Crystal record: Al7As4Sb3 (R3)

Al7As4Sb3 was modelled from In7As4Sb3 (R3; itself made from InAs by substitution) by replacing In by Al.

Our DFT code relaxed the cell in r2SCAN, with our DFT code's soft PAW datasets, plane waves to 500 eV, Gaussian smearing of 0.02 eV. A copy was also relaxed with the hybrid HSE06 (VASP) and PBEsol (our DFT code).

Computing times, on virtual CPUs of a shared AMD EPYC server
Method | k-points | One run
r2SCAN (our DFT code) | 4×4×4 | 68 s on 1 CPU
PBEsol (our DFT code) | 4×4×4 | 42 s on 1 CPU
mBJ (VASP) | 4×4×4 | not given
HLE17 (VASP) | 4×4×4 | not given
HSE06 (VASP) | 2×2×2 | not given
PBEsol0 (VASP) | 2×2×2 | not given
One run is the wall time to compute the 14-atom cell from scratch, at fixed geometry with those k-points, plus any analysis of its bands, orbitals and charges, which differs between methods. Semilocal runs correct the energies, forces and stresses of HSE06 (VASP) and PBEsol0 (VASP) for a coarse k-mesh, and a single run's time leaves them out.

Spin-orbit coupling is left out of the properties listed below, though the crystal holds Sb. The HSE06 k-mesh is coarse, which can put its gap about 0.1 eV off.

Property | Method and value
Band gap (eV) | r2SCAN gives 1.60, HSE06 gives 1.89, PBEsol gives 1.18
Formation energy (eV/atom) | r2SCAN gives −0.455, HSE06 gives −0.466, PBEsol gives −0.285
Volume per atom (Å³) | r2SCAN gives 25.51, HSE06 gives 25.45, PBEsol gives 25.37
Mean static permittivity | PBEsol gives 12.6

In r2SCAN the gap is indirect; the valence edge is mainly Sb p and As p; the conduction edge is mainly Al p. The hybrid PBEsol0 in the program VASP disagrees on the band gap, giving 2.44 eV.

The measured band gap is 1.64 eV at 295 K (Zhou et al., 2016; on samples of about this composition whose sites are disordered), while HSE06 gives 1.89 eV.

At 0 K, PBEsol finds no imaginary vibration at the zone centre.

The crystal is trigonal (R3). Its primitive cell in extended XYZ format, in Å:
14
Lattice="5.5068 3.1794 3.4003 -5.5068 3.1794 3.4003 0 -6.3587 3.4003" pbc="T T T"
As 0.79 2.251 2.469
As 0 0 5.709
As 1.554 -1.809 2.469
As -2.344 -0.441 2.469
Al 0.817 -3.983 3.396
Al 2.255 0.553 6.58
Al -1.607 1.676 6.58
Al 0 0 3.231
Al -3.858 1.284 3.396
Al 3.041 2.699 3.396
Al -0.648 -2.229 6.58
Sb -3.134 -2.704 5.828
Sb 3.909 -1.362 5.828
Sb -0.775 4.066 5.828